Relaxed structures: Sn2ZrTiO6

The crystal structure of Sn2ZrTiO6 was changed from Amm2 to R3m or P4mm. The composition was held, and the atoms and the lattice relaxed within each structure's symmetry.

Sn2ZrTiO6 (R3m), relaxed in PBE (VASP):
{"group": "R3m", "cell": {"a": 5.778, "c": 14.461}, "sites": [["O", "9b", 0.0065, 0.5032, 0.7615], ["O", "9b", 0.0248, 0.5124, 0.2558], ["Sn", "3a", 0, 0, 0.2066], ["Sn", "3a", 0, 0, 0.7029], ["Ti", "3a", 0, 0, 0.4856], ["Zr", "3a", 0, 0, 0.9853]]}
